C3Hf3N8 (Imm2)

This crystal was built from Ge3Si3N8 (Imm2; itself made from Ge3N4 by substitution) by replacing Ge by Zr, then replacing Si by Hf, then replacing Zr by C.

Method
PBE: plane-wave DFT (our DFT code), gave the structure
PET-OMAD-S: machine-learned potential, relaxed for itself

Computing times, on virtual CPUs of a shared Intel Xeon (Granite Rapids) server
Method | k-points | One run
PBE (our DFT code) | 7×7×7 | 3.8 min on 1 CPU
r2SCAN (our DFT code) | 7×7×7 | 96 s on 2 CPUs
PET-OMAD-S | n/a | under 1 s on 1 CPU
One run is the wall time to compute the 14-atom cell from scratch, at fixed geometry with those k-points, plus any analysis of its bands, orbitals and charges, which differs between methods.

The cell's proportions changed by 30% as it relaxed. A machine-learned potential finds that this structure, once disturbed, distorts and gains at least 268 meV per atom. The formation energy's elemental references include diamond-cubic C. The density of states is a broadened average over interpolated bands, and can be 20% or more from the value at the Fermi level itself.

Structure
The crystal is orthorhombic (Imm2). Its primitive cell in extended XYZ format, in Å:
14
Lattice="2.5628 -3.3274 -4.2645 -2.5628 3.3274 -4.2645 2.5628 3.3274 4.2645" pbc="T T T"
N 0 5.573 -0.956
N 1.288 0 -3.772
N 0 1.087 -5.424
N 1.275 3.327 0.493
N 0 1.082 -0.956
N 1.192 3.327 -3.548
N 2.563 2.241 -1.16
N -1.192 3.327 -3.548
Hf 2.563 1.595 -3.038
Hf 2.563 -1.595 -3.038
Hf 0 3.327 -1.478
C 0.929 0 -0.545
C 4.196 0 -0.545
C 0 0 -4.468

Properties
Property | Method and value
Formation energy (eV/atom) | PBE gives −0.072, PET-OMAD-S gives −0.254
Volume per atom (Å³) | PBE gives 10.39, PET-OMAD-S gives 10.09
Density of states within 0.4 eV of E_F (states/eV per atom) | PBE gives 0.12
Highest phonon at Γ (cm⁻¹) | PBE gives 1274, PET-OMAD-S gives 1356

It has no band gap in PBE, and the states at the Fermi level are mainly N p. In VASP, PBE gives a formation energy of −0.134 eV/atom.

Stability
At 0 K, PBE finds it unstable, with imaginary vibration at the zone centre (down to 138i cm⁻¹).